Relaxed structures: K2TaNbO6

In K2TaNbO6, every Nb atom was replaced by Sb or Bi. Each began in the structure of K2TaNbO6, and the atoms and the lattice relaxed within its symmetry.

K2TaNbO6 (P4mm), relaxed in r2SCAN (our DFT code):
{"group": "P4mm", "cell": {"a": 3.983, "c": 8.086}, "sites": [["K", "1b", 0.5, 0.5, 0.2472], ["K", "1b", 0.5, 0.5, 0.7486], ["Nb", "1a", 0, 0, 0.0047], ["O", "1a", 0, 0, 0.2377], ["O", "1a", 0, 0, 0.7371], ["O", "2c", 0, 0.5, 0.4884], ["O", "2c", 0, 0.5, 0.9894], ["Ta", "1a", 0, 0, 0.504]]}

K2TaNbO6 (P4mm), relaxed in PBEsol (our DFT code):
{"group": "P4mm", "cell": {"a": 3.978, "c": 8.036}, "sites": [["K", "1b", 0.5, 0.5, 0.2462], ["K", "1b", 0.5, 0.5, 0.7483], ["Nb", "1a", 0, 0, 0.0026], ["O", "1a", 0, 0, 0.239], ["O", "1a", 0, 0, 0.739], ["O", "2c", 0, 0.5, 0.4889], ["O", "2c", 0, 0.5, 0.9899], ["Ta", "1a", 0, 0, 0.5021]]}

K2TaNbO6 (P4mm), relaxed in LDA (VASP):
{"group": "P4mm", "cell": {"a": 3.975, "c": 7.961}, "sites": [["K", "1b", 0.5, 0.5, 0.2449], ["K", "1b", 0.5, 0.5, 0.7452], ["Nb", "1a", 0, 0, 0.9971], ["O", "1a", 0, 0, 0.2436], ["O", "1a", 0, 0, 0.7409], ["O", "2c", 0, 0.5, 0.4916], ["O", "2c", 0, 0.5, 0.9916], ["Ta", "1a", 0, 0, 0.4969]]}

K2TaNbO6 (P4mm), relaxed in revTPSS (VASP):
{"group": "P4mm", "cell": {"a": 4.002, "c": 8.13}, "sites": [["K", "1b", 0.5, 0.5, 0.2469], ["K", "1b", 0.5, 0.5, 0.7486], ["Nb", "1a", 0, 0, 0.0052], ["O", "1a", 0, 0, 0.2374], ["O", "1a", 0, 0, 0.7374], ["O", "2c", 0, 0.5, 0.4881], ["O", "2c", 0, 0.5, 0.9892], ["Ta", "1a", 0, 0, 0.5045]]}

K2TaSbO6 (P4/mmm), relaxed in r2SCAN (our DFT code):
{"group": "P4/mmm", "cell": {"a": 3.981, "c": 7.928}, "sites": [["K", "2h", 0.5, 0.5, 0.251], ["O", "2e", 0, 0.5, 0.5], ["O", "2f", 0, 0.5, 0], ["O", "2g", 0, 0, 0.2505], ["Sb", "1b", 0, 0, 0.5], ["Ta", "1a", 0, 0, 0]]}

K2TaSbO6 (P4/mmm), relaxed in LDA (VASP):
{"group": "P4/mmm", "cell": {"a": 3.958, "c": 7.879}, "sites": [["K", "2h", 0.5, 0.5, 0.2504], ["O", "2e", 0, 0.5, 0.5], ["O", "2f", 0, 0.5, 0], ["O", "2g", 0, 0, 0.25], ["Sb", "1b", 0, 0, 0.5], ["Ta", "1a", 0, 0, 0]]}

K2TaBiO6 (P4/mmm), unstable to distortion according to a learned potential, relaxed in r2SCAN (our DFT code) (doubtful):
{"group": "P4/mmm", "cell": {"a": 4.077, "c": 8.157}, "sites": [["Bi", "1b", 0, 0, 0.5], ["K", "2h", 0.5, 0.5, 0.2451], ["O", "2e", 0, 0.5, 0.5], ["O", "2f", 0, 0.5, 0], ["O", "2g", 0, 0, 0.2402], ["Ta", "1a", 0, 0, 0]]}

K2TaBiO6 (P4/mmm), unstable to distortion according to a learned potential, relaxed in LDA (VASP):
{"group": "P4/mmm", "cell": {"a": 4.063, "c": 8.122}, "sites": [["Bi", "1b", 0, 0, 0.5], ["K", "2h", 0.5, 0.5, 0.2444], ["O", "2e", 0, 0.5, 0.5], ["O", "2f", 0, 0.5, 0], ["O", "2g", 0, 0, 0.2391], ["Ta", "1a", 0, 0, 0]]}

K2TaBiO6 (P4/mmm), unstable to distortion according to a learned potential, relaxed in revTPSS (VASP):
{"group": "P4/mmm", "cell": {"a": 4.114, "c": 8.236}, "sites": [["Bi", "1b", 0, 0, 0.5], ["K", "2h", 0.5, 0.5, 0.2445], ["O", "2e", 0, 0.5, 0.5], ["O", "2f", 0, 0.5, 0], ["O", "2g", 0, 0, 0.2385], ["Ta", "1a", 0, 0, 0]]}

K2TaBiO6 (P4/mmm), held on the lattice of K2TaNbO6, relaxed in r2SCAN (our DFT code):
{"group": "P4/mmm", "cell": {"a": 3.982, "c": 8.092}, "sites": [["Bi", "1b", 0, 0, 0.5], ["K", "2h", 0.5, 0.5, 0.245], ["O", "2e", 0, 0.5, 0.5], ["O", "2f", 0, 0.5, 0], ["O", "2g", 0, 0, 0.2421], ["Ta", "1a", 0, 0, 0]]}

K2TaBiO6 (P4/mmm), held on the lattice of K2TaNbO6, relaxed in PBEsol (our DFT code):
{"group": "P4/mmm", "cell": {"a": 3.978, "c": 8.039}, "sites": [["Bi", "1b", 0, 0, 0.5], ["K", "2h", 0.5, 0.5, 0.2449], ["O", "2e", 0, 0.5, 0.5], ["O", "2f", 0, 0.5, 0], ["O", "2g", 0, 0, 0.2415], ["Ta", "1a", 0, 0, 0]]}

K2TaBiO6 (P4/mmm), held on the lattice of K2TaNbO6, relaxed in LDA (VASP):
{"group": "P4/mmm", "cell": {"a": 3.973, "c": 7.968}, "sites": [["Bi", "1b", 0, 0, 0.5], ["K", "2h", 0.5, 0.5, 0.2445], ["O", "2e", 0, 0.5, 0.5], ["O", "2f", 0, 0.5, 0], ["O", "2g", 0, 0, 0.2414], ["Ta", "1a", 0, 0, 0]]}
